Relaxed structures: La2OSe2

Films of La2OSe2 with (110) faces were cut to different thicknesses. Each has the bulk's composition, and bare surfaces. Indices refer to the conventional cell of the ordered crystal (Cmc21). The in-plane lattice was held at the bulk's, and all atoms relaxed.

La2OSe2 (Cmc21), relaxed in PBEsol:
{"group": "Cmc2_1", "cell": {"a": 4.154, "b": 15.62, "c": 7.48}, "sites": [["La", "4a", 0, 0.056, 0.9899], ["La", "4a", 0, 0.3427, 0.8773], ["O", "4a", 0, 0.094, 0.3145], ["Se", "4a", 0, 0.2953, 0.4952], ["Se", "4a", 0, 0.4589, 0.1896]]}

The (110) surface of La2OSe2 (Cmc21), 4.0 Å film, relaxed in PBEsol:
10
Lattice="7.4801 0 0 0 8.0812 0 0 0 16.6846" pbc="T T F"
Se 1.36 0.278 6.363
La 6.686 6.52 6.918
O 5.71 0.26 7.567
Se 4.127 5.388 7.767
La 3.559 0.201 8.347
La 7.299 1.934 8.338
Se 0.387 4.828 8.918
O 1.97 1.875 9.118
La 2.946 3.697 9.767
Se 5.1 1.857 10.321

The (110) surface of La2OSe2 (Cmc21), 8.0 Å film, relaxed in PBEsol:
20
Lattice="7.4801 0 0 0 8.0812 0 0 0 20.6989" pbc="T T F"
Se 1.279 0.788 6.107
La 6.68 7.065 6.835
Se 3.926 6.188 6.94
O 5.804 0.767 7.674
La 3.503 0.901 8.109
La 0.01 2.302 8.287
O 2.305 2.834 8.329
Se 0.077 5.235 8.954
La 3.049 4.675 9.167
Se 5.032 2.639 10.324
Se 1.292 0.563 10.374
La 6.789 6.609 11.532
Se 3.817 6.049 11.745
O 6.045 0.369 12.37
La 3.75 0.9 12.412
La 7.243 2.302 12.59
O 2.064 2.435 13.025
Se 0.185 5.096 13.759
La 2.94 4.219 13.864
Se 5.019 2.414 14.592

The (110) surface of La2OSe2 (Cmc21), 8.0 Å film, relaxed in r2SCAN:
20
Lattice="7.4881 0 0 0 8.5052 0 0 0 20.6989" pbc="T T F"
Se 1.242 0.992 6.065
Se 3.978 6.697 7.033
La 6.762 7.629 7.034
O 5.805 0.953 7.738
La 3.479 1.065 8.088
La 0.006 2.539 8.276
O 2.319 3.063 8.332
Se 0.067 5.492 8.982
La 3.083 4.944 9.123
Se 1.213 0.557 10.247
Se 4.957 2.814 10.452
La 6.827 6.932 11.576
Se 3.812 6.384 11.717
O 6.063 0.308 12.367
La 3.75 0.832 12.423
La 7.223 2.306 12.611
O 2.061 2.417 12.961
La 3.018 4.247 13.665
Se 0.234 5.179 13.666
Se 4.986 2.379 14.634

The (110) surface of La2OSe2 (Cmc21), 12.0 Å film, relaxed in PBEsol:
30
Lattice="7.4801 0 0 0 8.0812 0 0 0 24.7133" pbc="T T F"
Se 1.219 8.011 6.331
Se 3.882 5.58 7.269
La 6.672 6.243 7.285
La 0.121 1.793 8.189
O 2.324 2.261 8.296
La 3.47 0.209 8.488
O 6.101 7.864 8.57
La 2.945 3.995 9.633
Se 0.024 4.681 9.57
Se 5.169 2.127 10.142
Se 1.355 0.778 10.646
La 6.442 7.329 11.088
Se 3.642 6.6 11.202
O 2.369 3.499 11.94
La 7.374 2.91 12.136
La 3.634 1.36 12.577
O 6.109 0.771 12.774
Se 7.382 5.752 13.511
La 2.702 5.022 13.626
Se 5.095 3.492 14.067
Se 1.428 2.143 14.571
La 6.685 0.275 15.08
Se 3.764 7.67 15.143
O 2.361 4.488 16.143
La 7.21 4.061 16.225
O 6.064 2.009 16.418
La 3.861 2.477 16.525
La 2.932 6.108 17.428
Se 0.142 6.772 17.445
Se 4.959 4.34 18.382

The (110) surface of La2OSe2 (Cmc21), 12.0 Å film, relaxed in r2SCAN:
30
Lattice="7.4881 0 0 0 8.5052 0 0 0 24.7133" pbc="T T F"
Se 1.201 0.099 6.306
La 6.666 6.749 7.244
Se 3.852 6.05 7.25
La 0.14 1.948 8.208
O 2.342 2.44 8.333
La 3.488 0.306 8.515
O 6.095 8.341 8.583
Se 0.012 4.985 9.422
La 2.993 4.27 9.562
Se 5.16 2.267 10.215
Se 1.345 0.917 10.721
La 6.517 7.705 11.126
Se 3.68 6.956 11.162
O 2.206 3.965 11.835
La 7.468 3.283 12.053
La 3.724 1.211 12.661
O 5.95 0.529 12.878
La 2.773 5.295 13.587
Se 7.424 6.044 13.551
Se 5.089 3.577 13.992
Se 1.416 2.227 14.499
La 6.737 0.225 15.151
Se 3.756 8.014 15.291
O 2.351 4.658 16.131
La 7.232 4.188 16.198
O 6.086 2.054 16.38
La 3.884 2.546 16.505
La 2.922 6.25 17.469
Se 0.108 6.95 17.463
Se 4.945 4.395 18.408

The (110) surface of La2OSe2 (Cmc21), 16.1 Å film, relaxed in PBEsol:
40
Lattice="7.4801 0 0 0 8.0812 0 0 0 28.7276" pbc="T T F"
Se 1.231 8.006 6.326
Se 3.894 5.565 7.28
La 6.68 6.238 7.275
La 0.131 1.79 8.182
O 2.334 2.253 8.297
La 3.482 0.204 8.485
O 6.111 7.859 8.558
Se 0.038 4.679 9.564
La 2.957 3.978 9.654
Se 5.185 2.118 10.155
Se 1.352 0.779 10.641
La 6.448 7.312 11.068
Se 3.649 6.59 11.181
O 2.373 3.489 11.966
La 7.409 2.936 12.129
La 3.618 1.314 12.578
O 6.06 0.703 12.771
Se 7.408 5.748 13.521
La 2.791 5.036 13.687
Se 5.136 3.294 14.182
Se 1.396 2.043 14.546
La 6.531 0.302 15.041
Se 3.668 7.671 15.207
O 2.32 4.634 15.956
La 7.358 4.023 16.15
La 3.669 2.401 16.599
O 6.113 1.848 16.762
Se 7.389 6.829 17.547
La 2.708 6.107 17.66
Se 5.093 4.559 18.086
Se 1.445 3.22 18.572
La 6.697 1.359 19.073
Se 3.778 0.659 19.163
La 7.222 5.134 20.243
O 2.371 5.56 20.17
O 6.074 3.085 20.431
La 3.871 3.548 20.546
Se 0.154 7.854 21.448
La 2.94 7.181 21.452
Se 4.971 5.413 22.402

The (110) surface of La2OSe2 (Cmc21), 16.1 Å film, relaxed in r2SCAN:
40
Lattice="7.4881 0 0 0 8.5052 0 0 0 28.7276" pbc="T T F"
Se 1.21 0.15 6.297
Se 3.865 6.083 7.244
La 6.673 6.795 7.223
La 0.148 2.007 8.196
O 2.349 2.488 8.331
La 3.491 0.35 8.504
O 6.089 8.391 8.557
Se 0.031 5.039 9.415
La 3.009 4.31 9.576
Se 5.179 2.318 10.224
Se 1.33 0.966 10.707
Se 3.663 7.001 11.127
La 6.497 7.748 11.07
O 2.253 3.962 11.868
La 0.026 3.353 12.058
La 3.689 1.254 12.641
O 5.909 0.518 12.85
Se 7.441 6.105 13.489
La 2.883 5.344 13.658
Se 5.148 3.385 14.198
Se 1.404 2.233 14.529
La 6.627 0.274 15.069
Se 3.697 8.018 15.239
O 2.165 5.099 15.877
La 7.433 4.364 16.087
La 3.771 2.265 16.669
O 5.997 1.656 16.859
Se 7.407 7.122 17.601
La 2.753 6.375 17.658
Se 5.074 4.652 18.021
Se 1.435 3.3 18.504
La 6.753 1.308 19.152
Se 3.775 0.579 19.312
La 7.235 5.267 20.224
O 2.345 5.732 20.17
O 6.093 3.13 20.396
La 3.892 3.611 20.531
La 2.929 7.328 21.504
Se 0.121 8.04 21.484
Se 4.954 5.468 22.431
